Hf4ZrS9Se (P3m1)

The starting structure is that of HfS2 (P-3m1), with 1/10 of the S replaced by Se and 1/5 of the Hf replaced by Zr in one ordered arrangement.

Structure relaxed by HSE06+D3 in the program VASP. Relaxed separately: r2SCAN+D3(BJ) (VASP) and the machine-learned potential SevenNet-l3i5+D3(BJ).

Computing times, on virtual CPUs of a shared Intel Xeon server
Method | k-points | One run
HSE06+D3 (VASP) | 4×4×1 | not given
r2SCAN+D3(BJ) (VASP) | 8×8×1 | not given
SCAN (VASP) | 8×8×1 | not given
TASK (GPAW) | 8×8×1 | 11 min on 2 CPUs
HSE03 (VASP) | 5×5×1 | not given
SevenNet-l3i5+D3(BJ) | n/a | 1 s on 1 CPU
One run is the wall time to compute the 15-atom cell from scratch, at fixed geometry with those k-points, plus any analysis of its bands, orbitals and charges, which differs between methods. Semilocal runs correct the energies, forces and stresses of HSE06+D3 (VASP) for a coarse k-mesh, and a single run's time leaves them out.

The formation energy's elemental references include the S8 molecule. HSE06+D3 (VASP): In tests on layered crystals, this functional mostly had a layer's own lattice within 1%, but put the layers 2 to 3% too far apart. The HSE06+D3 k-mesh is coarse, which can put its gap about 0.05 eV off.

The crystal is trigonal (P3m1). Its primitive cell in POSCAR format:
Hf4ZrS9Se
1.0
3.6373 0 0
-1.8187 3.15 0
0 0 30.2956
S Se Zr Hf
9 1 1 4
Direct
0.6667 0.3333 0.0447
0 0 0.3546
0.6667 0.3333 0.2502
0 0 0.5524
0.6667 0.3333 0.4486
0 0 0.752
0.6667 0.3333 0.648
0 0 0.9507
0.6667 0.3333 0.8459
0 0 0.1506
0.3333 0.6667 0.6002
0.3333 0.6667 0.9977
0.3333 0.6667 0.2039
0.3333 0.6667 0.4016
0.3333 0.6667 0.7989

Zr has 6 S at 2.55 Å.

Property | HSE06+D3 | r2SCAN+D3(BJ) | SevenNet-l3i5+D3(BJ)
Band gap (eV) | 1.17 | 0.75 | n/a
Formation energy (eV/atom) | n/a | −1.855 | −1.652
Volume per atom (Å³) | 23.14 | 22.57 | 21.99
Bulk modulus (GPa) | n/a | n/a | 44
Harmonic-mean electron mass (m_e) | 0.726 | 0.757 | n/a
Harmonic-mean hole mass (m_e) | 0.32 | 0.33 | n/a

In HSE06+D3 the gap is indirect; the valence edge is mainly Se p and S p; the conduction edge is mainly Zr d. Rev-vdW-DF2 in the program VASP disagrees on the band gap, giving 0.34 eV.

At 0 K, SevenNet-l3i5+D3(BJ) finds no imaginary vibration in a supercell of 60 atoms.